Relaxed structures: SnGe3Se8

One point defect at a time was put into SnGe3Se8: Ge vacancy (site 1 of 2); Ge vacancy (site 2 of 2). The perfect cell has 36 atoms. Its lattice was held, and the atoms relaxed.

SnGe3Se8 (C2), relaxed in LDA (CP2K) (doubtful: it relaxed to a cell whose proportions differ from the given one's by over 8%):
{"group": "C2", "cell": {"a": 7.944, "b": 9.951, "c": 7.963, "beta": 90.03}, "sites": [["Ge", "2a", 0, 0.9955, 0], ["Ge", "4c", 0.2434, 0.2499, 0.2436], ["Se", "4c", 0.0013, 0.8714, 0.7476], ["Se", "4c", 0.0054, 0.376, 0.774], ["Se", "4c", 0.2278, 0.135, 0.5006], ["Se", "4c", 0.2454, 0.6179, 0.0022], ["Sn", "2b", 0, 0.5041, 0.5]]}

A neutral Ge vacancy (site 1 of 2) in SnGe3Se8 (C2), 36-atom cell, relaxed in HSE06 (our DFT code):
35
Lattice="0 -9.695 0 4.2974 4.8475 8.6074 -8.5998 0 8.6098" pbc="T T T"
Se 0.181 -8.376 1.975
Se -0.005 -3.653 2.051
Ge -2.034 -2.452 2.052
Se -1.977 -1.294 4.104
Sn -0.008 -4.964 4.242
Sn -4.188 -0.042 4.327
Se -2.067 -6.363 4.407
Se -4.163 -8.394 6.422
Se -0.161 1.078 6.449
Se 0.133 -3.694 6.458
Ge 2.151 -2.481 6.491
Ge -6.496 -2.46 6.569
Se -4.431 -3.727 6.683
Ge -2.084 -7.061 6.786
Se 2.096 -1.271 8.517
Se -6.471 -1.136 8.517
Ge 0.097 0.016 8.496
Ge -8.538 -9.659 8.576
Se -2.007 -1.127 8.725
Se 2.319 3.696 8.665
Se -6.307 -5.897 8.813
Se -4.169 -4.871 8.759
Se 0.197 1.239 10.543
Se -0.253 -3.927 10.569
Se -4.282 -3.399 10.629
Ge -2.048 -2.429 10.686
Se -4.32 1.159 10.656
Ge -6.318 -7.302 10.781
Se -6.319 -6.139 12.801
Se -2.056 -1.404 12.815
Sn -4.22 -0.06 12.909
Se -6.397 -1.374 12.999
Se -1.941 3.226 13.011
Se -4.351 -3.615 15.142
Se -4.198 1.15 15.152

A neutral Ge vacancy (site 1 of 2) in SnGe3Se8 (C2), 36-atom cell, relaxed in PBEsol (our DFT code):
35
Lattice="0 -9.786 0 4.1342 4.893 8.2726 -8.2569 0 8.2669" pbc="T T T"
Se 0.068 -3.718 1.869
Se 0.096 -8.464 2.012
Ge -1.942 -2.467 1.983
Se -1.754 -1.257 4.01
Sn -0.001 -5.026 4.071
Sn -4.002 -0.05 4.125
Se -2.104 -6.406 4.168
Se -4.148 -8.459 6.219
Ge 2.089 -2.506 6.221
Se -0.182 1.185 6.155
Se -4.17 -3.831 6.297
Se 0.051 -3.708 6.272
Ge -6.209 -2.521 6.349
Ge -2.119 -7.083 6.54
Se 2.087 -1.223 8.21
Ge 0.061 0.041 8.181
Ge -8.178 -9.749 8.263
Se -6.118 -1.169 8.288
Se -2.03 -1.131 8.344
Se 2.16 3.738 8.262
Se -6.057 -6.012 8.368
Se -3.907 -4.959 8.418
Se -0.242 -3.995 10.021
Se -4.08 1.139 10.118
Se 0.113 1.268 10.233
Se -4.247 -3.409 10.29
Ge -2.014 -2.461 10.311
Ge -6.051 -7.375 10.36
Se -6.111 -1.464 12.342
Se -5.97 -6.197 12.386
Se -1.792 -1.369 12.403
Sn -3.972 -0.047 12.401
Se -1.895 3.223 12.439
Se -4.054 -3.62 14.509
Se -4.107 1.167 14.646

A neutral Ge vacancy (site 1 of 2) in SnGe3Se8 (C2), 36-atom cell, relaxed in r2SCAN (our DFT code):
35
Lattice="0 -9.7124 0 4.2546 4.8562 8.5194 -8.5088 0 8.5192" pbc="T T T"
Se 0.164 -8.42 1.997
Se 0.006 -3.668 1.999
Ge -2.02 -2.456 2.034
Se -1.934 -1.303 4.092
Sn -0.009 -4.969 4.201
Sn -4.145 -0.034 4.283
Se -2.1 -6.341 4.351
Se -4.142 -8.417 6.402
Se 0.112 -3.696 6.423
Ge 2.135 -2.482 6.433
Se -0.143 1.128 6.377
Se -4.347 -3.75 6.546
Ge -6.41 -2.474 6.497
Ge -2.089 -7.057 6.718
Ge 0.083 0.027 8.413
Ge -8.437 -9.688 8.494
Se 2.091 -1.252 8.45
Se -6.371 -1.16 8.456
Se -4.104 -4.914 8.639
Se -2.014 -1.137 8.605
Se 2.278 3.7 8.555
Se -6.259 -5.946 8.68
Se -0.214 -3.925 10.428
Se -4.249 1.163 10.512
Se 0.155 1.259 10.458
Se -4.238 -3.439 10.556
Ge -2.025 -2.442 10.572
Ge -6.249 -7.32 10.665
Se -6.23 -6.155 12.689
Se -1.979 -1.389 12.69
Se -6.345 -1.381 12.845
Sn -4.159 -0.061 12.77
Se -1.976 3.284 12.865
Se -4.268 -3.611 14.981
Se -4.16 1.148 15.02

A neutral Ge vacancy (site 1 of 2) in SnGe3Se8 (C2), 36-atom cell, relaxed in LDA (CP2K) (doubtful: it relaxed to a cell whose proportions differ from the given one's by over 8%):
35
Lattice="0 -9.9511 0 3.974 4.9756 7.9641 -7.9422 0 7.9612" pbc="T T T"
Se 0.094 -3.777 1.756
Ge -1.881 -2.507 1.898
Se 0.054 -8.681 2.061
Sn 0.008 -5.096 3.918
Se -1.654 -1.267 3.884
Se -2.056 -6.485 3.999
Sn -3.871 -0.053 3.958
Se -0.109 1.181 5.895
Se -4.034 -8.62 6.014
Se -3.975 -3.889 5.999
Ge 2.046 -2.538 6.014
Se 0.034 -3.748 6.072
Ge -5.971 -2.557 6.116
Ge -2.014 -7.25 6.332
Se -5.856 -6.209 7.936
Ge 0.05 0.019 7.896
Se 2.034 3.795 7.898
Se -5.839 -1.207 8.033
Se -2.011 -1.17 7.989
Se 2.05 -1.246 7.97
Ge -7.861 0.028 8.006
Se -3.74 -5.054 8.116
Se -0.256 -4.057 9.576
Se -3.902 1.169 9.678
Ge -5.848 -7.505 9.949
Ge -1.979 -2.502 9.938
Se 0.046 1.295 9.896
Se -4.184 -3.47 9.963
Se -5.864 -1.513 11.834
Se -5.685 -6.271 11.923
Sn -3.8 -0.022 11.929
Se -1.912 3.341 11.941
Se -1.651 -1.34 11.96
Se -3.779 -3.611 14.027
Se -4.003 1.2 14.129

A neutral Ge vacancy (site 2 of 2) in SnGe3Se8 (C2), 36-atom cell, relaxed in HSE06 (our DFT code):
35
Lattice="0 -9.695 0 4.2974 4.8475 8.6074 -8.5998 0 8.6098" pbc="T T T"
Ge 0.033 -9.482 0.218
Se -0.265 -8.098 2.09
Se -0.105 -3.746 2.167
Se -2.097 -1.291 4.106
Se 2.087 -1.67 4.346
Sn -0.014 -4.908 4.426
Se -2.244 -6.148 4.483
Se -4.32 -8.567 6.486
Ge -2.295 -7.353 6.512
Se -4.322 -3.727 6.534
Se -6.447 -2.654 6.508
Ge 2.068 -2.515 6.504
Se -0.219 1.205 6.519
Se 0.118 -3.836 6.706
Se 2.074 -1.073 8.396
Se -2.354 -6.156 8.565
Se -6.483 -5.896 8.609
Ge -4.335 -4.863 8.615
Se -2.045 -1.234 8.634
Ge -0.028 0.001 8.557
Se 2.535 3.526 8.631
Se -6.292 -0.637 8.9
Se -5.118 0.802 10.428
Ge -6.737 -7.117 10.629
Se -4.246 -3.604 10.611
Se 0.116 1.242 10.583
Se -0.218 -3.751 10.655
Ge -2.181 -2.409 10.712
Ge 2.207 2.364 10.679
Se -6.374 -6.156 12.739
Se -2.283 -1.15 12.65
Sn -0.061 4.736 12.877
Se -2.078 3.104 12.983
Sn -4.597 0.144 13.127
Se -4.407 -3.611 15.298

A neutral Ge vacancy (site 2 of 2) in SnGe3Se8 (C2), 36-atom cell, relaxed in PBEsol (our DFT code):
35
Lattice="0 -9.786 0 4.1342 4.893 8.2726 -8.2569 0 8.2669" pbc="T T T"
Se -0.017 -3.778 1.943
Se -0.249 -8.373 2.022
Se -1.938 -1.324 4.004
Se 1.969 -1.542 4.092
Se -2.238 -6.203 4.16
Sn 0.005 -4.971 4.199
Ge -2.205 -7.371 6.216
Ge 1.977 -2.487 6.219
Se -0.138 1.239 6.208
Se -4.208 -8.623 6.344
Se -4.191 -3.556 6.383
Se -6.398 -2.637 6.424
Se 0.031 -3.824 6.462
Se 2.351 3.512 8.138
Se -2.121 -6.075 8.223
Se -6.256 -6.026 8.2
Se -2.064 -1.267 8.243
Se 2.045 -1.104 8.165
Ge -0.053 0.007 8.247
Ge -8.186 -9.689 8.349
Se -5.929 -0.841 8.346
Ge -4.174 -4.892 8.38
Se -4.672 0.822 9.957
Ge -6.39 -7.331 10.206
Se -0.163 -3.823 10.193
Ge 2.121 2.376 10.227
Ge -2.099 -2.427 10.344
Se 0.032 1.242 10.287
Se -4.146 -3.67 10.407
Se -6.035 -6.287 12.296
Se -2.054 -1.128 12.269
Sn -0.073 4.753 12.428
Sn -4.344 0.251 12.626
Se -2.243 3.263 12.56
Se -4.163 -3.626 14.552

A neutral Ge vacancy (site 2 of 2) in SnGe3Se8 (C2), 36-atom cell, relaxed in r2SCAN (our DFT code):
35
Lattice="0 -9.7124 0 4.2546 4.8562 8.5194 -8.5088 0 8.5192" pbc="T T T"
Se -0.206 -8.261 2.033
Se -0.079 -3.746 2.076
Se -2.069 -1.333 4.093
Sn -0.008 -4.924 4.334
Se 2.037 -1.596 4.288
Se -2.255 -6.146 4.377
Ge -2.258 -7.323 6.422
Ge 2.038 -2.505 6.421
Se -0.189 1.227 6.439
Se -4.275 -8.546 6.454
Se 0.084 -3.827 6.615
Se -4.347 -3.562 6.572
Se -6.522 -2.576 6.563
Se 2.055 -1.101 8.349
Se -2.291 -6.076 8.453
Se -6.423 -5.953 8.517
Se -2.061 -1.235 8.544
Ge -0.039 0.004 8.476
Se 2.465 3.509 8.479
Ge -8.428 -9.597 8.631
Ge -4.318 -4.858 8.589
Se -6.153 -0.766 8.626
Se -4.918 0.792 10.323
Ge -6.594 -7.242 10.524
Se -0.188 -3.776 10.532
Se 0.088 1.243 10.507
Ge 2.183 2.362 10.548
Se -4.199 -3.644 10.61
Ge -2.145 -2.413 10.629
Se -6.294 -6.215 12.622
Se -2.209 -1.173 12.579
Sn -0.053 4.754 12.771
Se -2.207 3.258 12.948
Sn -4.513 0.178 12.994
Se -4.348 -3.628 15.056

A neutral Ge vacancy (site 2 of 2) in SnGe3Se8 (C2), 36-atom cell, relaxed in LDA (CP2K) (doubtful: it relaxed to a cell whose proportions differ from the given one's by over 8%):
35
Lattice="0 -9.9511 0 3.974 4.9756 7.9641 -7.9422 0 7.9612" pbc="T T T"
Se 0.016 -3.839 1.811
Se -0.267 -8.561 1.999
Se 1.881 -1.544 3.886
Se -1.814 -1.333 3.863
Se -2.271 -6.212 4.033
Sn -0.025 -5.037 4.035
Se -0.086 1.253 5.92
Ge -2.116 -7.492 6
Se -4.048 -3.725 6.038
Ge 1.893 -2.518 5.982
Se -4.085 -8.758 6.135
Se -0.025 -3.851 6.247
Se -6.197 -2.649 6.235
Se 2.24 3.553 7.743
Se -6.034 -6.183 7.852
Se -2.048 -1.288 7.888
Se 2 -1.128 7.897
Ge -0.066 0.001 7.927
Ge -7.88 -9.867 8.034
Se -1.984 -6.224 7.998
Ge -3.999 -5.008 8.052
Se -5.657 -0.878 8.081
Se -4.376 0.909 9.631
Ge -6.13 -7.48 9.845
Se -0.104 -3.862 9.766
Ge 2.032 2.419 9.819
Se -0.02 1.258 9.936
Se -4.032 -3.748 10.039
Ge -2.022 -2.475 9.953
Se -5.803 -6.386 11.897
Se -1.899 -1.169 11.851
Sn -0.07 4.845 11.956
Se -2.244 3.411 12.077
Sn -4.151 0.221 12.246
Se -3.965 -3.678 13.974
